Relaxed structures: AuSn2

In AuSn2, every Au atom was replaced by Cu or Ag. Each began in the structure of AuSn2, and the atoms and the lattice relaxed within its symmetry.

AuSn2 (R-3m), relaxed in PBEsol (our DFT code):
{"group": "R-3m", "cell": {"a": 4.89, "c": 10.729}, "sites": [["Au", "3a", 0, 0, 0], ["Sn", "6c", 0, 0, 0.2612]]}

AuSn2 (R-3m), relaxed in LDA+SOC (VASP):
{"group": "R-3m", "cell": {"a": 4.885, "c": 10.444}, "sites": [["Au", "3a", 0, 0, 0], ["Sn", "6c", 0, 0, 0.2642]]}

AuSn2 (R-3m), relaxed in r2SCAN+rVV10 (our DFT code):
{"group": "R-3m", "cell": {"a": 4.967, "c": 10.375}, "sites": [["Au", "3a", 0, 0, 0], ["Sn", "6c", 0, 0, 0.2673]]}

AgSn2 (R-3m), relaxed in PBEsol (our DFT code):
{"group": "R-3m", "cell": {"a": 4.762, "c": 11.362}, "sites": [["Ag", "3a", 0, 0, 0], ["Sn", "6c", 0, 0, 0.2528]]}

AgSn2 (R-3m), relaxed in LDA+SOC (VASP):
{"group": "R-3m", "cell": {"a": 4.786, "c": 10.92}, "sites": [["Ag", "3a", 0, 0, 0], ["Sn", "6c", 0, 0, 0.2575]]}

AgSn2 (R-3m), relaxed in r2SCAN+rVV10 (our DFT code):
{"group": "R-3m", "cell": {"a": 4.855, "c": 10.997}, "sites": [["Ag", "3a", 0, 0, 0], ["Sn", "6c", 0, 0, 0.2588]]}

CuSn2 (R-3m), held on the lattice of AuSn2, relaxed in PBEsol (our DFT code):
{"group": "R-3m", "cell": {"a": 4.89, "c": 10.729}, "sites": [["Cu", "3a", 0, 0, 0], ["Sn", "6c", 0, 0, 0.2564]]}

CuSn2 (R-3m), held on the lattice of AuSn2, relaxed in LDA+SOC (VASP):
{"group": "R-3m", "cell": {"a": 4.887, "c": 10.432}, "sites": [["Cu", "3a", 0, 0, 0], ["Sn", "6c", 0, 0, 0.258]]}

CuSn2 (R-3m), held on the lattice of AuSn2, relaxed in r2SCAN+rVV10 (our DFT code):
{"group": "R-3m", "cell": {"a": 4.967, "c": 10.375}, "sites": [["Cu", "3a", 0, 0, 0], ["Sn", "6c", 0, 0, 0.26]]}
